Relaxed structures from a DFT study of interstitial Ni in LiNbO3 (R3c)

They can include metastable forms and reference structures, such as a clean host or a free molecule. Learned potentials proposed many of the starting structures, and made any amorphous part.

A periodic cell (Li16Nb16NiO48), relaxed in r2SCAN:
81
Lattice="-5.1376 -8.8986 0 -10.2753 0 0 -5.1376 -2.9662 -9.2559" pbc="T T T"
Li -10.286 -11.826 -9.232
Li -12.848 -7.399 -9.24
Li -7.693 -7.394 -9.218
Li -10.236 -2.978 -9.244
Nb -17.971 -10.379 -8.664
Nb -12.865 -10.328 -8.555
Nb -15.366 -5.913 -8.535
Nb -10.301 -5.936 -8.517
O -6.805 -6.14 -7.655
O -9.603 -4.371 -7.653
O -9.321 -10.562 -7.631
O -14.51 -10.541 -7.633
O -17.337 -8.897 -7.6
O -12.135 -8.818 -7.642
O -14.413 -7.304 -7.638
O -9.3 -7.283 -7.638
O -11.969 -6.091 -7.64
O -14.7 -4.409 -7.597
O -11.881 -2.781 -7.606
O -6.697 -2.813 -7.644
Li -7.708 -4.444 -6.967
Li -15.414 -8.888 -6.913
Li -10.254 -8.884 -6.94
Li -12.838 -4.427 -6.917
Nb -5.216 -2.968 -6.259
Nb -12.86 -7.425 -6.203
Nb -7.699 -7.35 -6.233
Nb -10.238 -2.973 -6.228
Li -17.948 -10.286 -6.053
O -16.121 -10.324 -5.369
O -8.716 -8.769 -5.396
O -13.733 -3.078 -5.387
O -10.956 -10.331 -5.313
O -13.852 -8.777 -5.325
O -16.327 -7.597 -5.314
O -11.186 -7.57 -5.315
O -13.527 -5.879 -5.318
O -8.415 -5.848 -5.336
O -6.131 -4.356 -5.339
O -11.268 -4.311 -5.334
O -8.583 -3.126 -5.321
Li -12.842 -10.339 -4.589
Li -15.387 -5.942 -4.593
Li -10.292 -5.928 -4.583
Nb -15.465 -8.917 -3.891
Nb -10.247 -8.871 -3.928
Nb -12.833 -4.436 -3.927
Nb -7.69 -4.448 -3.899
Ni -2.916 -2.065 -3.813
O -11.978 -9.087 -3.05
O -6.823 -9.07 -2.962
O -14.753 -7.373 -3.019
O -9.552 -7.354 -3.031
O -11.811 -5.835 -3.009
O -6.719 -5.813 -3.01
O -4.25 -4.655 -3.036
O -9.36 -4.638 -3.012
O -7.019 -2.918 -3.001
O -9.297 -1.369 -3.029
O -11.956 -3.05 -2.812
O -4.334 -1.31 -2.809
Li -12.844 -7.413 -2.467
Li -7.709 -7.422 -2.251
Li -10.148 -2.982 -2.253
Li -5.168 -3 -2.218
Nb -10.295 -5.921 -1.614
Nb -5.131 -5.92 -1.609
Nb -7.689 -1.45 -1.626
Nb -2.542 -1.508 -1.501
O -13.567 -8.836 -0.729
O -11.232 -7.336 -0.721
O -6.105 -7.271 -0.694
O -13.717 -6.072 -0.723
O -8.587 -6.103 -0.704
O -10.937 -4.423 -0.663
O -5.822 -4.375 -0.711
O -3.569 -2.865 -0.658
O -8.701 -2.834 -0.718
O -6.064 -1.65 -0.674
O -8.362 -8.815 -0.648
O -11.135 -1.619 -0.59

A periodic cell (Li16Nb16NiO48, charge +1, atomic moments summing to 1 μB), relaxed in r2SCAN:
81
Lattice="-5.1376 -8.8986 0 -10.2753 0 0 -5.1376 -2.9662 -9.2559" pbc="T T T"
Li -12.824 -7.397 -9.232
Li -7.747 -7.417 -9.225
Li -10.275 -3.006 -9.239
Nb -12.898 -10.353 -8.566
Nb -15.429 -5.933 -8.618
Nb -17.96 -10.396 -8.528
Nb -10.292 -5.918 -8.502
O -9.412 -10.569 -7.661
O -14.568 -10.548 -7.665
O -12.188 -8.834 -7.661
O -6.748 -2.829 -7.723
O -17.318 -8.878 -7.625
O -9.288 -7.297 -7.639
O -14.478 -7.242 -7.571
O -6.788 -6.155 -7.62
O -11.967 -6.118 -7.639
O -14.778 -4.455 -7.598
O -9.598 -4.377 -7.645
O -11.901 -2.883 -7.607
Li -7.708 -4.459 -7.021
Li -15.443 -8.885 -6.89
Li -10.292 -8.871 -6.937
Li -12.867 -4.5 -6.925
Nb -5.207 -2.861 -6.337
Nb -12.826 -7.445 -6.212
Nb -7.769 -7.439 -6.208
Nb -10.3 -2.923 -6.224
Li -15.411 -6.061 -5.894
O -6.306 -4.348 -5.547
O -11.028 -10.309 -5.351
O -16.339 -7.615 -5.351
O -16.123 -10.327 -5.326
O -13.86 -8.772 -5.321
O -8.728 -8.83 -5.336
O -11.156 -7.612 -5.325
O -13.494 -5.879 -5.349
O -8.443 -5.923 -5.289
O -11.246 -4.338 -5.322
O -8.633 -3.109 -5.318
O -13.873 -3.197 -5.237
Li -12.891 -10.36 -4.567
Li -10.283 -5.973 -4.598
Li -2.576 -1.481 -4.56
Ni -5.006 -4.307 -4.231
Nb -10.281 -8.907 -3.889
Nb -15.418 -8.832 -3.882
Nb -12.713 -4.461 -3.902
Nb -7.796 -4.415 -3.938
O -6.583 -5.64 -3.081
O -11.957 -9.084 -3.005
O -6.838 -9.056 -3.034
O -9.583 -7.381 -3.001
O -11.824 -5.888 -3.027
O -9.42 -4.645 -3.011
O -12.118 -2.885 -3.037
O -7.059 -2.892 -3.041
O -4.163 -1.386 -3.011
O -9.306 -1.339 -3.016
O -14.713 -7.375 -2.937
O -4.016 -4.556 -2.71
Li -12.853 -7.436 -2.283
Li -7.691 -7.401 -2.314
Li -10.268 -2.932 -2.335
Li -5.155 -2.888 -2.095
Nb -10.301 -5.96 -1.578
Nb -5.132 -5.927 -1.553
Nb -7.731 -1.481 -1.598
Nb -2.588 -1.468 -1.603
O -13.553 -8.867 -0.685
O -8.418 -8.829 -0.722
O -11.277 -7.334 -0.685
O -6.187 -7.281 -0.738
O -8.61 -6.082 -0.716
O -11.007 -4.428 -0.714
O -5.826 -4.385 -0.665
O -8.718 -2.879 -0.73
O -3.561 -2.8 -0.666
O -6.056 -1.677 -0.695
O -11.179 -1.648 -0.713
O -13.749 -6.138 -0.641
Li -5.18 -8.863 -0.064

A periodic cell (Li16Nb16NiO48, charge +3, atomic moments summing to 1 μB), relaxed in r2SCAN:
81
Lattice="-5.1376 -8.8986 0 -10.2753 0 0 -5.1376 -2.9662 -9.2559" pbc="T T T"
Li -12.87 -7.418 -9.225
Li -7.675 -7.375 -9.22
Li -15.376 -2.98 -9.228
Li -10.25 -2.963 -9.223
Nb -15.376 -5.92 -8.778
Nb -17.924 -10.37 -8.508
Nb -12.839 -10.41 -8.485
Nb -10.301 -5.914 -8.489
O -6.731 -6.166 -7.66
O -14.514 -10.568 -7.612
O -9.348 -10.617 -7.611
O -17.261 -8.872 -7.589
O -12.182 -8.832 -7.606
O -9.271 -7.273 -7.628
O -14.419 -7.21 -7.645
O -11.951 -6.066 -7.565
O -14.788 -4.452 -7.638
O -9.58 -4.377 -7.617
O -11.822 -2.854 -7.613
O -6.735 -2.866 -7.562
Li -7.705 -4.515 -7.074
Li -15.365 -8.869 -7.001
Li -12.872 -4.4 -6.989
Li -10.257 -8.895 -6.908
Li -15.461 -5.981 -6.351
Nb -12.847 -7.451 -6.227
Nb -7.728 -7.388 -6.244
Nb -10.275 -2.983 -6.228
Nb -5.08 -2.94 -6.236
O -10.94 -10.362 -5.312
O -16.095 -10.318 -5.313
O -13.857 -8.772 -5.346
O -8.708 -8.767 -5.344
O -11.197 -7.59 -5.303
O -16.266 -7.455 -5.316
O -8.357 -5.852 -5.349
O -11.27 -4.342 -5.32
O -13.713 -3.182 -5.329
O -8.562 -3.141 -5.316
O -13.764 -5.939 -5.223
O -5.928 -4.516 -5.237
Li -7.73 -10.372 -4.624
Li -12.812 -10.334 -4.623
Li -10.257 -5.953 -4.606
Ni -5.107 -5.912 -4.18
Nb -15.46 -8.966 -3.941
Nb -10.24 -8.89 -3.917
Nb -12.768 -4.416 -3.873
Nb -7.725 -4.363 -3.945
O -11.94 -9.086 -3.029
O -6.826 -9.05 -3.035
O -9.568 -7.363 -3.009
O -14.754 -7.266 -3.047
O -11.814 -5.815 -3.037
O -6.588 -5.804 -3.046
O -9.303 -4.663 -3.001
O -12.134 -2.899 -3.003
O -6.994 -2.896 -3.028
O -4.126 -1.363 -3.017
O -9.284 -1.3 -3.004
O -4.198 -4.614 -2.93
Li -12.825 -7.396 -2.356
Li -10.236 -2.961 -2.374
Li -7.667 -7.406 -2.3
Li -5.134 -2.964 -2.292
Nb -10.242 -5.988 -1.582
Nb -2.62 -1.466 -1.583
Nb -7.644 -1.413 -1.602
Nb -5.115 -5.912 -1.414
O -10.967 -4.41 -0.767
O -8.671 -2.852 -0.783
O -13.514 -8.828 -0.693
O -8.376 -8.825 -0.674
O -11.253 -7.318 -0.686
O -8.583 -6.124 -0.677
O -3.564 -2.821 -0.676
O -6.017 -1.654 -0.672
O -11.163 -1.625 -0.749
O -6.095 -7.309 -0.629
O -13.702 -6.082 -0.618
O -5.854 -4.378 -0.631

A periodic cell (Li38Nb38NiO114, charge +3, atomic moments summing to 1 μB), relaxed in r2SCAN:
191
Lattice="7.7065 10.3818 4.6279 12.8441 -1.4831 -4.6279 -5.1376 11.8649 -4.6279" pbc="T T T"
Li 7.695 10.378 -9.242
O 8.377 8.948 -7.669
O 6.114 10.497 -7.663
O 8.579 11.676 -7.67
Li 5.134 8.892 -6.933
Li 10.267 8.89 -6.933
Li 7.693 13.34 -6.946
Nb 10.23 14.843 -6.277
Nb 10.266 5.933 -6.248
Nb 2.587 10.393 -6.217
Nb 7.699 10.373 -6.225
O 12.172 3.022 -5.364
O 9.233 4.53 -5.385
O 6.825 5.734 -5.376
O 11.931 5.748 -5.353
O 9.582 7.451 -5.353
O 1.564 9.034 -5.367
O 6.693 9.007 -5.366
O 11.84 9.015 -5.367
O -0.905 10.19 -5.364
O 9.371 10.19 -5.352
O 1.884 11.943 -5.379
O 7.021 11.921 -5.352
O 12.12 11.915 -5.443
O 4.148 13.459 -5.364
O 9.288 13.478 -5.36
O 6.819 14.651 -5.363
O 11.963 14.69 -5.439
O 9.595 16.376 -5.358
O 4.454 7.419 -5.347
O 4.247 10.188 -5.345
O 11.844 17.928 -5.337
Li 10.283 2.955 -4.628
Li 7.698 7.431 -4.616
Li 12.829 7.417 -4.627
Li 2.57 7.451 -4.632
Li 0.004 11.849 -4.633
Li 5.14 11.854 -4.611
Li 10.265 11.859 -4.642
Li 7.714 16.315 -4.624
Li 12.844 16.32 -4.643
Nb 12.839 13.348 -4.189
Nb 10.265 -0.011 -3.905
Nb 7.776 4.482 -3.933
Nb 12.823 4.451 -3.94
Nb -0.004 8.88 -3.932
Nb 5.15 8.896 -3.904
Nb 10.268 8.894 -3.914
Nb -2.591 13.332 -3.913
Nb 2.592 13.334 -3.908
Nb 7.682 13.354 -3.942
Nb 10.282 17.788 -3.903
Nb 15.436 17.8 -3.943
O 8.577 -0.184 -3.05
O 10.949 1.542 -3.052
O 5.778 1.621 -3.125
O 3.658 3.089 -3.12
O 8.694 3.081 -3.059
O 13.832 3.087 -3.057
O 11.163 4.27 -3.054
O 3.265 5.981 -3.058
O 0.997 7.528 -3.06
O 3.462 8.709 -3.052
O 0.684 10.432 -3.054
O -1.589 11.965 -3.067
O 8.718 11.999 -3.052
O 13.803 12.065 -3.06
O 0.9 13.153 -3.069
O 11.246 13.153 -3.067
O 13.472 14.819 -3.057
O -1.902 14.886 -3.069
O 3.274 14.885 -3.057
O 8.383 14.888 -3.057
O 16.405 16.431 -3.054
O 0.997 16.45 -3.066
O 3.464 17.62 -3.052
O 6.052 4.285 -3.012
O 8.407 5.981 -3.033
O 13.519 5.996 -3.036
O 6.149 7.523 -3.05
O 11.264 7.534 -3.042
O -1.681 8.701 -3.037
O 8.596 8.714 -3.036
O 13.728 8.722 -3.048
O 5.826 10.427 -3.027
O 10.964 10.434 -3.041
O 16.053 10.459 -3.032
O 3.577 11.97 -3.037
O 6.031 13.164 -3.036
O 16.29 13.191 -3.008
O 6.141 16.437 -3.031
O 11.254 16.408 -3.009
O 8.603 17.619 -3.04
O 13.739 17.572 -3.031
O 10.944 19.339 -3.034
Li 10.251 14.784 -2.457
Li 12.853 10.396 -2.411
Li 0 14.827 -2.446
Li 15.391 14.864 -2.401
Li 7.705 1.483 -2.35
Li -0.004 5.934 -2.295
Li 5.141 5.945 -2.317
Li 10.288 5.935 -2.288
Li 15.414 5.938 -2.298
Li 2.58 10.373 -2.314
Li 7.705 10.383 -2.305
Li 5.139 14.823 -2.299
Li 7.707 19.278 -2.292
Li 12.801 13.306 -1.783
Nb 12.885 16.337 -1.653
Nb -0.004 2.94 -1.592
Nb 10.269 2.956 -1.608
Nb 2.572 7.416 -1.609
Nb 7.688 7.433 -1.587
Nb 12.861 7.391 -1.636
Nb 17.973 7.424 -1.592
Nb 0.005 11.817 -1.649
Nb 15.408 11.823 -1.643
Nb 5.141 11.864 -1.591
Nb 10.228 11.861 -1.648
Nb 2.601 16.34 -1.647
Nb 7.68 16.303 -1.636
Nb 5.129 20.765 -1.609
Nb 5.146 2.982 -1.489
O 1.69 2.777 -0.755
O 12.137 8.992 -0.75
O 14.402 10.496 -0.754
O 9.607 13.414 -0.754
O 1.599 14.919 -0.811
O 9.442 16.121 -0.762
O 1.877 0.056 -0.74
O 4.157 1.584 -0.728
O 6.836 2.811 -0.71
O 4.415 4.514 -0.709
O 9.605 4.506 -0.732
O 1.567 6.063 -0.739
O 6.701 6.058 -0.736
O 11.856 6.064 -0.726
O 4.246 7.243 -0.737
O 9.377 7.228 -0.727
O 14.502 7.247 -0.713
O 1.879 8.961 -0.729
O 7.02 8.969 -0.715
O 17.292 8.977 -0.735
O 4.138 10.509 -0.714
O 9.297 10.509 -0.726
O 19.542 10.502 -0.719
O 1.658 11.687 -0.728
O 6.824 11.681 -0.731
O 17.043 11.71 -0.719
O 11.984 11.817 -0.747
O 14.48 13.339 -0.659
O 4.46 13.405 -0.709
O 12.035 14.768 -0.664
O 6.733 14.957 -0.714
O 4.248 16.128 -0.731
O 1.886 17.84 -0.729
O 7.036 17.837 -0.727
O 4.137 19.39 -0.731
O 1.667 20.58 -0.716
Li 2.544 4.453 0
Li 7.718 4.467 0.001
Li 5.133 8.909 0.018
Li 10.237 8.885 -0.001
Li 15.424 8.901 0.014
Li 2.568 13.34 -0.009
Li 7.705 13.331 0.009
Li 5.142 17.784 0.009
Ni 12.853 13.363 0.384
Nb 12.789 10.288 0.632
Nb 10.214 14.913 0.634
Nb 10.284 5.944 0.692
Nb 5.131 5.962 0.722
Nb 2.556 10.361 0.692
Nb 7.694 10.39 0.725
Nb 5.123 14.825 0.724
O 3.446 5.777 1.57
O 5.816 7.497 1.595
O 10.962 7.477 1.574
O 3.554 9.031 1.595
O 8.699 9.022 1.58
O 13.811 9.064 1.591
O 6.027 10.215 1.6
O 11.157 10.216 1.57
O 8.393 11.94 1.577
O 6.136 13.477 1.593
O 8.642 14.65 1.59
O 5.819 16.365 1.588
Li 7.699 7.428 2.312
Li 5.126 11.869 2.323
Li 10.278 11.866 2.295

A periodic cell (Li16Nb16NiO48, charge +3, atomic moments summing to 1 μB), relaxed in r2SCAN:
81
Lattice="-5.1376 -8.8986 0 -10.2753 0 0 -5.1376 -2.9662 -9.2559" pbc="T T T"
Li -10.246 -3.008 -9.254
Nb -17.889 -10.351 -8.625
Nb -12.876 -10.357 -8.582
Nb -15.44 -6.03 -8.609
Nb -10.278 -5.922 -8.459
O -14.533 -10.569 -7.677
O -9.403 -10.457 -7.722
O -17.301 -8.81 -7.683
O -14.415 -7.321 -7.667
O -14.655 -4.422 -7.736
O -6.745 -2.894 -7.691
O -12.167 -8.888 -7.646
O -9.259 -7.27 -7.614
O -11.956 -6.143 -7.617
O -6.773 -6.082 -7.644
O -9.611 -4.364 -7.625
O -11.891 -2.804 -7.644
Li -10.272 -8.81 -6.975
Li -12.778 -4.483 -6.952
Li -7.764 -4.47 -6.964
Li -15.423 -8.911 -6.907
Nb -5.046 -2.965 -6.664
Nb -12.901 -7.435 -6.232
Nb -7.678 -7.443 -6.224
Nb -10.257 -2.915 -6.228
O -16.102 -10.296 -5.355
O -11.169 -7.684 -5.361
O -16.283 -7.593 -5.355
O -8.312 -5.822 -5.361
O -11.298 -4.31 -5.357
O -13.79 -3.135 -5.378
O -13.847 -8.8 -5.339
O -8.685 -8.764 -5.324
O -13.524 -5.902 -5.324
O -8.616 -3.13 -5.32
O -10.907 -10.494 -5.234
O -5.997 -4.186 -5.228
Li -17.968 -10.375 -4.67
Li -10.261 -5.936 -4.732
Li -15.405 -5.943 -4.639
Li -7.728 -1.491 -4.63
Ni -5.133 -2.957 -4.09
Nb -12.767 -4.45 -3.96
Nb -15.423 -8.888 -3.904
Nb -10.315 -8.836 -3.94
Nb -7.748 -4.48 -3.922
O -6.843 -9.108 -3.054
O -14.762 -7.309 -3.056
O -4.33 -4.418 -3.112
O -4.277 -1.546 -3.104
O -11.941 -9.064 -3.019
O -9.573 -7.36 -3.028
O -11.872 -5.819 -3.029
O -6.738 -5.793 -3.018
O -9.41 -4.615 -3.032
O -12.163 -2.917 -3.041
O -6.924 -2.913 -3.039
O -9.273 -1.338 -3.024
Li -7.685 -7.45 -2.325
Li -12.899 -7.413 -2.344
Li -10.266 -2.926 -2.339
Li -5.164 -2.956 -1.833
Nb -10.257 -5.932 -1.637
Nb -5.162 -5.914 -1.607
Nb -7.703 -1.478 -1.592
Nb -2.571 -1.509 -1.609
O -8.397 -8.844 -0.775
O -13.736 -6.089 -0.784
O -8.705 -2.859 -0.761
O -13.518 -8.825 -0.729
O -11.247 -7.299 -0.725
O -6.136 -7.275 -0.732
O -8.61 -6.105 -0.711
O -10.978 -4.408 -0.722
O -5.803 -4.388 -0.669
O -3.581 -2.825 -0.677
O -11.189 -1.685 -0.732
O -6.056 -1.67 -0.657
Li -15.418 -8.904 -0.355
Li -7.678 -4.425 0.001
Li -2.626 -4.446 -0.006

A periodic cell (Li16Nb16NiO48, charge +2, net moment 2 μB), relaxed in HSE06:
81
Lattice="-5.1376 -8.8986 0 -10.2753 0 0 -5.1376 -2.9662 -9.2559" pbc="T T T"
Nb -17.923 -10.365 -8.588
Nb -12.88 -10.345 -8.585
Nb -15.426 -5.982 -8.583
Nb -10.275 -5.931 -8.453
O -14.487 -10.609 -7.673
O -9.364 -10.561 -7.719
O -17.347 -8.854 -7.669
O -12.221 -8.89 -7.657
O -14.406 -7.246 -7.668
O -6.747 -6.147 -7.662
O -14.738 -4.411 -7.718
O -11.865 -2.772 -7.656
O -6.73 -2.835 -7.715
O -9.265 -7.246 -7.617
O -11.919 -6.161 -7.621
O -9.645 -4.403 -7.615
Li -10.274 -8.862 -6.974
Li -12.814 -4.466 -6.969
Li -7.733 -4.47 -6.97
Li -15.41 -8.902 -6.939
Nb -5.136 -2.958 -6.562
Nb -12.874 -7.421 -6.222
Nb -7.689 -7.435 -6.22
Nb -10.267 -2.937 -6.221
O -10.886 -10.414 -5.351
O -16.051 -10.328 -5.355
O -13.861 -8.737 -5.354
O -8.307 -5.872 -5.35
O -8.696 -8.721 -5.332
O -11.211 -7.669 -5.342
O -16.339 -7.633 -5.344
O -13.482 -5.914 -5.329
O -11.316 -4.26 -5.35
O -6.098 -4.222 -5.346
O -13.851 -3.172 -5.35
O -8.661 -3.167 -5.32
Li -17.964 -10.371 -4.681
Li -12.859 -10.37 -4.68
Li -15.415 -5.947 -4.679
Li -10.275 -5.925 -4.704
Ni -5.139 -2.971 -4.039
Nb -15.412 -8.897 -3.905
Nb -10.301 -8.856 -3.94
Nb -7.725 -4.494 -3.941
Nb -12.795 -4.446 -3.942
O -4.261 -4.549 -3.062
O -6.939 -2.945 -3.055
O -4.215 -1.419 -3.059
O -11.902 -9.118 -3.042
O -6.781 -9.138 -3.044
O -14.792 -7.363 -3.039
O -9.636 -7.388 -3.026
O -11.854 -5.762 -3.029
O -6.715 -5.756 -3.035
O -9.343 -4.663 -3.036
O -12.214 -2.939 -3.037
O -9.256 -1.308 -3.039
Li -12.87 -7.423 -2.355
Li -7.685 -7.445 -2.351
Li -10.263 -2.939 -2.353
Li -5.154 -2.965 -1.816
Nb -10.275 -5.927 -1.619
Nb -5.144 -5.924 -1.601
Nb -7.702 -1.482 -1.601
Nb -2.577 -1.492 -1.603
O -8.353 -8.858 -0.763
O -13.775 -6.136 -0.752
O -8.71 -2.808 -0.764
O -13.465 -8.86 -0.739
O -11.276 -7.242 -0.722
O -6.15 -7.232 -0.738
O -8.65 -6.141 -0.712
O -10.912 -4.417 -0.721
O -5.756 -4.419 -0.667
O -3.581 -2.776 -0.669
O -11.223 -1.711 -0.732
O -6.093 -1.71 -0.66
Li -15.415 -8.899 -0.266
Li -7.686 -4.421 -0.022
Li -2.603 -4.442 -0.025
Li -5.122 -0.029 -0.025

A periodic cell (Li16Nb16NiO48, charge +1, net moment 1 μB), relaxed in HSE06:
81
Lattice="-5.1376 -8.8986 0 -10.2753 0 0 -5.1376 -2.9662 -9.2559" pbc="T T T"
Nb -17.931 -10.371 -8.561
Nb -12.878 -10.345 -8.589
Nb -15.413 -5.925 -8.553
Nb -10.285 -5.928 -8.461
O -14.495 -10.606 -7.681
O -9.331 -10.578 -7.708
O -17.328 -8.86 -7.657
O -12.254 -8.849 -7.687
O -14.417 -7.223 -7.662
O -6.77 -6.154 -7.673
O -14.788 -4.384 -7.721
O -11.851 -2.792 -7.652
O -6.753 -2.809 -7.691
O -9.28 -7.249 -7.624
O -11.928 -6.127 -7.625
O -9.628 -4.407 -7.631
Li -10.297 -8.87 -6.989
Li -7.711 -4.467 -6.978
Li -12.879 -4.425 -6.981
Li -15.396 -8.894 -6.946
Nb -5.198 -2.853 -6.412
Nb -12.864 -7.401 -6.218
Nb -7.688 -7.426 -6.231
Nb -10.257 -2.952 -6.224
O -10.97 -10.201 -5.545
O -16.044 -10.344 -5.354
O -13.86 -8.721 -5.353
O -6.097 -4.264 -5.362
O -13.811 -3.168 -5.352
O -8.694 -8.72 -5.344
O -16.342 -7.639 -5.339
O -11.225 -7.587 -5.336
O -13.508 -5.89 -5.333
O -8.301 -5.879 -5.35
O -11.272 -4.278 -5.344
O -8.635 -3.168 -5.334
Li -17.957 -10.371 -4.674
Li -12.854 -10.351 -4.688
Li -15.429 -5.978 -4.695
Li -10.265 -5.931 -4.667
Nb -10.295 -8.884 -3.958
Nb -12.799 -4.446 -3.953
Ni -5.042 -3.167 -4.021
Nb -15.413 -8.908 -3.905
Nb -7.7 -4.48 -3.932
O -11.914 -9.131 -3.066
O -6.794 -9.138 -3.058
O -9.643 -7.411 -3.05
O -6.942 -2.944 -3.058
O -4.219 -1.424 -3.102
O -14.788 -7.403 -3.015
O -11.81 -5.763 -3.046
O -6.69 -5.76 -3.032
O -9.314 -4.663 -3.034
O -4.152 -4.697 -2.953
O -12.214 -2.937 -3.046
O -9.262 -1.332 -3.046
Li -12.852 -7.414 -2.359
Li -7.699 -7.435 -2.352
Li -10.268 -2.961 -2.331
Li -5.183 -2.931 -1.84
Nb -10.296 -5.924 -1.622
Nb -5.133 -5.935 -1.577
Nb -7.71 -1.479 -1.612
Nb -2.582 -1.491 -1.615
O -8.369 -8.867 -0.769
O -8.715 -2.801 -0.756
O -13.46 -8.87 -0.739
O -11.278 -7.251 -0.729
O -6.149 -7.259 -0.722
O -13.774 -6.156 -0.71
O -8.648 -6.158 -0.738
O -10.912 -4.42 -0.734
O -5.768 -4.425 -0.664
O -3.595 -2.78 -0.695
O -11.236 -1.707 -0.742
O -6.094 -1.705 -0.67
Li -15.408 -8.911 -0.133
Li -7.718 -4.441 -0.019
Li -2.583 -4.431 -0.035
Li -5.128 -0.017 -0.025

A periodic cell (Li16Nb16NiO48), relaxed in HSE06:
81
Lattice="-5.1376 -8.8986 0 -10.2753 0 0 -5.1376 -2.9662 -9.2559" pbc="T T T"
Li -10.307 -11.841 -9.187
Nb -15.442 -5.937 -8.614
Nb -18.003 -10.379 -8.514
Nb -12.859 -10.416 -8.522
Nb -10.274 -5.912 -8.512
O -14.494 -10.586 -7.651
O -12.233 -8.838 -7.67
O -11.908 -6.144 -7.657
O -11.802 -2.812 -7.686
O -9.343 -10.641 -7.608
O -17.37 -8.882 -7.62
O -14.48 -7.199 -7.577
O -9.276 -7.248 -7.639
O -6.753 -6.158 -7.61
O -14.818 -4.475 -7.581
O -9.619 -4.409 -7.646
O -6.696 -2.756 -7.615
Li -10.283 -8.943 -6.966
Li -12.825 -4.457 -6.996
Li -7.692 -4.417 -6.992
Li -15.443 -8.914 -6.935
Nb -12.811 -7.458 -6.247
Nb -7.767 -7.422 -6.203
Nb -10.331 -2.942 -6.228
Nb -5.046 -2.993 -6.127
Li -15.35 -6.09 -5.938
O -6.253 -4.368 -5.479
O -13.527 -3.066 -5.488
O -16.372 -7.632 -5.357
O -13.409 -5.879 -5.421
O -10.896 -10.408 -5.281
O -16.03 -10.321 -5.335
O -8.724 -8.752 -5.317
O -13.851 -8.698 -5.311
O -11.198 -7.675 -5.332
O -8.407 -5.929 -5.286
O -11.225 -4.281 -5.329
O -8.655 -3.161 -5.333
Li -17.912 -10.339 -4.635
Li -10.369 -5.942 -4.599
Li -7.73 -1.48 -4.619
Ni -5.23 -4.64 -4.006
Nb -12.905 -4.387 -3.991
Nb -10.288 -8.896 -3.876
Nb -15.414 -8.821 -3.881
Nb -7.835 -4.393 -3.949
O -11.837 -5.723 -3.075
O -12.239 -2.864 -3.058
O -11.928 -9.108 -3.006
O -6.788 -9.066 -3.03
O -9.656 -7.377 -3.013
O -6.695 -5.651 -2.975
O -9.394 -4.641 -3.002
O -7.148 -2.899 -3.039
O -9.308 -1.277 -3.007
O -4.166 -1.301 -2.974
O -14.77 -7.369 -2.946
O -4.012 -4.635 -2.684
Li -10.33 -2.936 -2.399
Li -12.848 -7.353 -2.329
Li -7.74 -7.391 -2.286
Li -5.183 -2.859 -2.161
Nb -10.343 -5.933 -1.603
Nb -7.746 -1.473 -1.589
Nb -2.582 -1.481 -1.61
Nb -5.18 -5.942 -1.543
O -13.517 -8.9 -0.662
O -8.339 -8.848 -0.709
O -11.331 -7.25 -0.732
O -6.17 -7.261 -0.671
O -8.7 -6.14 -0.723
O -10.975 -4.409 -0.704
O -5.783 -4.406 -0.665
O -8.727 -2.822 -0.711
O -3.569 -2.759 -0.679
O -11.216 -1.678 -0.704
O -6.097 -1.712 -0.709
O -13.823 -6.202 -0.608
Li -10.306 -8.886 -0.009
Li -7.703 -4.475 -0.045
Li -2.622 -4.479 -0.017

A periodic cell (Li16Nb16NiO48, charge +1, net moment 1 μB), relaxed in HSE06:
81
Lattice="-5.1376 -8.8986 0 -10.2753 0 0 -5.1376 -2.9662 -9.2559" pbc="T T T"
Nb -17.904 -10.398 -8.638
Nb -12.879 -10.34 -8.582
Nb -15.419 -6.012 -8.619
Nb -10.276 -5.926 -8.452
O -14.488 -10.603 -7.671
O -9.369 -10.57 -7.722
O -12.21 -8.891 -7.651
O -14.396 -7.267 -7.675
O -14.77 -4.443 -7.676
O -11.856 -2.791 -7.658
O -6.742 -2.832 -7.708
O -17.388 -8.856 -7.624
O -9.284 -7.244 -7.616
O -11.924 -6.154 -7.622
O -6.757 -6.149 -7.648
O -9.634 -4.404 -7.61
Li -15.427 -8.907 -6.956
Li -10.26 -8.877 -6.958
Li -12.831 -4.47 -6.973
Li -7.713 -4.478 -6.974
Nb -5.112 -2.947 -6.596
Nb -7.654 -7.446 -6.272
Nb -12.881 -7.42 -6.223
Nb -10.277 -2.938 -6.224
O -16.062 -10.33 -5.355
O -13.86 -8.742 -5.352
O -10.899 -10.389 -5.32
O -8.712 -8.686 -5.303
O -11.224 -7.651 -5.342
O -16.328 -7.634 -5.337
O -13.494 -5.912 -5.331
O -8.32 -5.873 -5.341
O -11.32 -4.265 -5.35
O -6.133 -4.213 -5.313
O -13.854 -3.168 -5.339
O -8.675 -3.156 -5.318
Li -17.977 -10.354 -4.692
Li -12.852 -10.377 -4.672
Li -15.419 -5.935 -4.691
Li -10.268 -5.935 -4.709
Nb -10.294 -8.88 -3.972
Nb -7.705 -4.528 -3.995
Ni -5.163 -2.964 -4.038
Nb -15.414 -8.893 -3.906
Nb -12.801 -4.439 -3.941
O -4.265 -4.546 -3.06
O -11.909 -9.101 -3.032
O -6.783 -9.134 -3.042
O -14.786 -7.367 -3.033
O -9.661 -7.399 -3.005
O -11.863 -5.757 -3.034
O -6.708 -5.766 -3.026
O -9.334 -4.652 -3.024
O -12.208 -2.938 -3.034
O -6.951 -2.937 -3.027
O -4.208 -1.426 -3.048
O -9.266 -1.309 -3.041
Li -12.853 -7.426 -2.356
Li -7.696 -7.445 -2.357
Li -10.25 -2.946 -2.355
Li -5.148 -2.969 -1.816
Nb -10.233 -5.916 -1.669
Nb -5.151 -5.925 -1.601
Nb -7.672 -1.491 -1.638
Nb -2.579 -1.492 -1.602
O -8.357 -8.861 -0.757
O -13.779 -6.13 -0.759
O -13.455 -8.86 -0.745
O -11.263 -7.189 -0.677
O -6.142 -7.243 -0.731
O -8.625 -6.145 -0.717
O -10.919 -4.414 -0.714
O -5.761 -4.419 -0.665
O -8.711 -2.778 -0.742
O -3.575 -2.784 -0.666
O -11.226 -1.702 -0.733
O -6.078 -1.704 -0.657
Li -15.393 -8.908 -0.269
Li -10.262 -8.907 -0.034
Li -2.583 -4.456 -0.028
Li -7.689 -4.413 -0.029
